Relaxed structures: AgAl

In AgAl, every Al atom was replaced by Cu, In or Sn. Each began in the structure of AgAl, and the atoms and the lattice relaxed within its symmetry.

AgAl (Pmma), relaxed in PBEsol (our DFT code):
{"group": "Pmma", "cell": {"a": 4.751, "b": 2.819, "c": 4.808}, "sites": [["Ag", "2e", 0.25, 0, 0.1774], ["Al", "2f", 0.25, 0.5, 0.6784]]}

AgAl (Pmma), relaxed in vdW-DF3-opt1 (Quantum ESPRESSO):
{"group": "Pmma", "cell": {"a": 4.816, "b": 2.82, "c": 4.788}, "sites": [["Ag", "2e", 0.25, 0, 0.1762], ["Al", "2f", 0.25, 0.5, 0.6769]]}

AgCu (Pmma), relaxed in vdW-DF3-opt1 (Quantum ESPRESSO):
{"group": "Pmma", "cell": {"a": 4.423, "b": 2.794, "c": 4.591}, "sites": [["Ag", "2e", 0.25, 0, 0.1872], ["Cu", "2f", 0.25, 0.5, 0.6749]]}

AgIn (Pmma), relaxed in PBEsol (our DFT code):
{"group": "Pmma", "cell": {"a": 5.075, "b": 3.06, "c": 5.083}, "sites": [["Ag", "2e", 0.25, 0, 0.1636], ["In", "2f", 0.25, 0.5, 0.6779]]}

AgIn (Pmma), relaxed in vdW-DF3-opt1 (Quantum ESPRESSO):
{"group": "Pmma", "cell": {"a": 5.065, "b": 3.078, "c": 5.088}, "sites": [["Ag", "2e", 0.25, 0, 0.1635], ["In", "2f", 0.25, 0.5, 0.6782]]}

AgSn (Pmma), unstable to distortion according to a learned potential, relaxed in PBEsol (our DFT code):
{"group": "Pmma", "cell": {"a": 5.126, "b": 3.207, "c": 5.143}, "sites": [["Ag", "2e", 0.25, 0, 0.1837], ["Sn", "2f", 0.25, 0.5, 0.6973]]}

AgSn (Pmma), unstable to distortion according to a learned potential, relaxed in vdW-DF3-opt1 (Quantum ESPRESSO):
{"group": "Pmma", "cell": {"a": 5.119, "b": 3.244, "c": 5.15}, "sites": [["Ag", "2e", 0.25, 0, 0.1866], ["Sn", "2f", 0.25, 0.5, 0.6999]]}

AgSn (Pmma), held on the lattice of AgAl, relaxed in PBEsol (our DFT code):
{"group": "Pmma", "cell": {"a": 4.752, "b": 2.82, "c": 4.807}, "sites": [["Ag", "2e", 0.25, 0, 0.1675], ["Sn", "2f", 0.25, 0.5, 0.6786]]}

AgSn (Pmma), held on the lattice of AgAl, relaxed in vdW-DF3-opt1 (Quantum ESPRESSO):
{"group": "Pmma", "cell": {"a": 4.818, "b": 2.819, "c": 4.786}, "sites": [["Ag", "2e", 0.25, 0, 0.168], ["Sn", "2f", 0.25, 0.5, 0.6778]]}
